Computed properties of AgLaYAl (F-43m)

AgLaYAl was modelled from MgLaYAl (F-43m) by replacing Mg by Ag.

Structure relaxed by r2SCAN in our DFT code. Relaxed separately: the hybrid HSE06 (our DFT code).

Computing times, on virtual CPUs of a shared Intel Xeon server
Method | k-points | One run
r2SCAN (our DFT code) | 9×9×9 | 91 s on 1 CPU
MS1 (VASP) | 9×9×9 | not given
LAK (VASP) | 9×9×9 | not given
HISS (our DFT code) | 7×7×7 | 1.7 min on 4 CPUs
HSE06 (our DFT code) | 7×7×7 | 1.7 min on 4 CPUs
One run is the wall time to compute the 4-atom cell from scratch, at fixed geometry with those k-points, plus any analysis of its bands, orbitals and charges, which differs between methods.

The plasma energy is the unscreened one, from the bands' slopes on the Fermi surface, which was sampled on a fine grid of its own, and not on the k-mesh. It is not the plasmon's energy, which is shifted by transitions between bands. Among metals that have been measured, Drude fits to optical data mostly come within 10% of such values for simple and noble metals. They are up to about 40% lower for transition metals and their compounds, and lower still for strongly correlated ones. The product ρλ of resistivity and mean free path follows from the Fermi surface alone, which was sampled on a fine grid of its own, and not on the k-mesh. It assumes one mean free path λ for all electrons, and gives neither ρ nor λ by itself. The smaller it is, the less resistivity a thin film's or wire's surfaces add. As a guide to real films it is rough: among metals that have been measured, fits to resistivity against thickness match it for some, and are larger for most, at times tenfold. HSE06 tends to make a metal's bands too wide and its moments too large, so a GGA is often nearer to measurement.

The crystal is cubic (F-43m). Its primitive cell in fractional coordinates:
a, b, c = 5.298, 5.298, 5.298 Å; α, β, γ = 60°, 60°, 60°
Ag 0.75 0.75 0.75
Al 0.25 0.25 0.25
Y 0.5 0.5 0.5
La 0 0 0

At 0 K, PBEsol in our DFT code finds no imaginary vibration at the zone centre, though the machine-learned potential MACE-MPA-0 finds it unstable, with imaginary vibration in a supercell of 32 atoms (down to 26i cm⁻¹).

Property | Method and value
Formation energy (eV/atom) | r2SCAN gives −0.343, HSE06 gives −0.382
Volume per atom (Å³) | r2SCAN gives 26.30, HSE06 gives 26.52
Drude plasma energy (mean over directions), in eV | r2SCAN gives 2.05
Resistivity times mean free path, ρλ (mean over directions), in 10⁻¹⁶ Ω m² | r2SCAN gives 24.7

It has no band gap in r2SCAN, and the states at the Fermi level are mainly La d and Y d. It has none in HISS or HSE06 either. PBEsol in our DFT code disagrees on the resistivity times mean free path, ρλ (mean over directions), giving 32.5 × 10⁻¹⁶ Ω m².